Relaxed structures: Mg15InCu4Ga4

A second In atom was put on Mg sites at different distances from the first, in In-doped Mg4CuGa. All runs used one cell of 24 atoms, in which the atoms and the lattice relaxed.

Mg15InCu4Ga4 (C2), relaxed in r2SCAN:
{"group": "C2", "cell": {"a": 13.87, "b": 9.427, "c": 9.405, "beta": 132.44}, "sites": [["Cu", "4c", 0.1235, 0.6257, 0.8736], ["Cu", "4c", 0.1256, 0.1264, 0.3762], ["Ga", "4c", 0.1248, 0.1265, 0.8736], ["Ga", "4c", 0.127, 0.6269, 0.3813], ["In", "2a", 0, 0.5237, 0], ["Mg", "2a", 0, 0.212, 0], ["Mg", "2b", 0, 0.0379, 0.5], ["Mg", "2b", 0, 0.7143, 0.5], ["Mg", "4c", 0.0004, 0.3747, 0.3409], ["Mg", "4c", 0.0011, 0.8772, 0.1628], ["Mg", "4c", 0.2468, 0.7125, 0.2467], ["Mg", "4c", 0.2493, 0.0344, 0.2466], ["Mg", "4c", 0.2496, 0.8751, 0.9123], ["Mg", "4c", 0.2499, 0.8766, 0.5875]]}

Mg15InCu4Ga4 (C2), relaxed in PBEsol:
{"group": "C2", "cell": {"a": 13.81, "b": 9.43, "c": 9.43, "beta": 132.77}, "sites": [["Cu", "4c", 0.1237, 0.6257, 0.8736], ["Cu", "4c", 0.1255, 0.1265, 0.3759], ["Ga", "4c", 0.125, 0.1263, 0.8739], ["Ga", "4c", 0.1267, 0.6269, 0.3807], ["In", "2a", 0, 0.5229, 0], ["Mg", "2a", 0, 0.213, 0], ["Mg", "2b", 0, 0.0372, 0.5], ["Mg", "2b", 0, 0.7156, 0.5], ["Mg", "4c", 0.0003, 0.3748, 0.342], ["Mg", "4c", 0.0011, 0.877, 0.1612], ["Mg", "4c", 0.2464, 0.7132, 0.2463], ["Mg", "4c", 0.2494, 0.0333, 0.2471], ["Mg", "4c", 0.2497, 0.8752, 0.9108], ["Mg", "4c", 0.2498, 0.8768, 0.589]]}

Mg7InCu2Ga2 (I222), close pair, relaxed in r2SCAN:
{"group": "I222", "cell": {"a": 9.481, "b": 9.505, "c": 10.123}, "sites": [["Cu", "8k", 0.2486, 0.2507, 0.3756], ["Ga", "8k", 0.2498, 0.2443, 0.1266], ["In", "4f", 0.1559, 0, 0.5], ["Mg", "4e", 0.161, 0, 0], ["Mg", "4g", 0, 0.3405, 0], ["Mg", "4h", 0, 0.3449, 0.5], ["Mg", "8k", 0.0018, 0.1617, 0.751], ["Mg", "8k", 0.159, 0.4972, 0.2466]]}

Mg7InCu2Ga2 (I222), close pair, relaxed in PBEsol:
{"group": "I222", "cell": {"a": 9.496, "b": 9.513, "c": 10.029}, "sites": [["Cu", "8k", 0.2486, 0.2507, 0.3756], ["Ga", "8k", 0.2498, 0.2448, 0.1264], ["In", "4f", 0.155, 0, 0.5], ["Mg", "4e", 0.1597, 0, 0], ["Mg", "4g", 0, 0.3419, 0], ["Mg", "4h", 0, 0.3452, 0.5], ["Mg", "8k", 0.0019, 0.1602, 0.751], ["Mg", "8k", 0.1582, 0.4975, 0.2465]]}

Mg7InCu2Ga2 (P1), middle pair, relaxed in r2SCAN:
24
Lattice="-0.0111 6.7565 5.0054 6.7531 -0.0022 -5.0168 0.0123 6.7509 -4.9985" pbc="T T T"
Ga 6.74 6.743 -7.499
Mg 5.685 4.425 -6.266
Mg 4.442 7.806 -6.258
Ga 3.371 3.399 -5.012
Cu 0.023 6.759 -4.989
Cu 6.751 6.784 -5.006
Mg 5.629 2.291 -3.753
Mg 4.463 5.662 -3.755
In 2.435 7.699 -3.76
Mg 5.716 9.086 -3.766
Mg 4.457 12.468 -3.765
Mg 1.085 4.447 -3.745
Cu 3.366 3.398 -2.493
Ga 6.729 6.818 -2.497
Cu 3.376 10.144 -2.535
Mg 5.716 4.471 -1.258
Mg 4.407 7.834 -1.255
Mg 1.105 9.044 -1.297
Mg 2.28 12.416 -1.301
Mg 1.111 2.294 -1.204
Mg 2.27 5.676 -1.201
Ga 3.424 3.405 -0.028
In 0.933 4.37 1.246
Mg 2.302 7.864 1.257

Mg7InCu2Ga2 (P1), middle pair, relaxed in PBEsol:
24
Lattice="-0.004 6.7631 4.9584 6.756 -0.0002 -4.9627 0.0089 6.7576 -4.9518" pbc="T T T"
Ga 6.741 6.753 -7.424
Mg 5.697 4.425 -6.204
Mg 4.431 7.81 -6.195
Ga 3.374 3.402 -4.961
Cu 6.753 6.789 -4.953
Cu 0.019 6.765 -4.945
Mg 5.646 2.303 -3.713
Mg 1.078 4.445 -3.708
Mg 4.459 5.676 -3.714
In 2.432 7.711 -3.722
Mg 5.727 9.102 -3.726
Mg 4.448 12.491 -3.724
Cu 3.371 3.403 -2.47
Ga 6.737 6.822 -2.47
Cu 3.383 10.153 -2.5
Mg 1.102 9.059 -1.283
Mg 2.291 12.436 -1.288
Mg 1.105 2.304 -1.191
Mg 5.731 4.467 -1.239
Mg 2.278 5.691 -1.188
Mg 4.407 7.835 -1.238
Ga 3.426 3.409 -0.02
In 0.94 4.368 1.235
Mg 2.315 7.861 1.247

Mg7InCu2Ga2 (I212121), far pair, relaxed in r2SCAN:
{"group": "I2_12_12_1", "cell": {"a": 9.499, "b": 9.544, "c": 10.056}, "sites": [["Cu", "4c", 0, 0.25, 0.376], ["Cu", "4c", 0, 0.25, 0.8722], ["Ga", "4c", 0, 0.25, 0.1243], ["Ga", "4c", 0, 0.25, 0.6225], ["In", "4a", 0.1088, 0, 0.75], ["Mg", "4a", 0.0832, 0, 0.25], ["Mg", "4b", 0.25, 0.1607, 0.5], ["Mg", "4b", 0.25, 0.1617, 0], ["Mg", "8d", 0.0907, 0.4978, 0.9959], ["Mg", "8d", 0.2468, 0.3437, 0.2514]]}

Mg7InCu2Ga2 (I212121), far pair, relaxed in PBEsol:
{"group": "I2_12_12_1", "cell": {"a": 9.508, "b": 9.553, "c": 9.967}, "sites": [["Cu", "4c", 0, 0.25, 0.1273], ["Cu", "4c", 0, 0.25, 0.6242], ["Ga", "4c", 0, 0.25, 0.377], ["Ga", "4c", 0, 0.25, 0.8757], ["In", "4a", 0.1088, 0.5, 0.25], ["Mg", "4a", 0.0844, 0.5, 0.75], ["Mg", "4b", 0.25, 0.3394, 0], ["Mg", "4b", 0.25, 0.3406, 0.5], ["Mg", "8d", 0.0916, 0.0021, 0.0043], ["Mg", "8d", 0.2472, 0.1554, 0.7487]]}
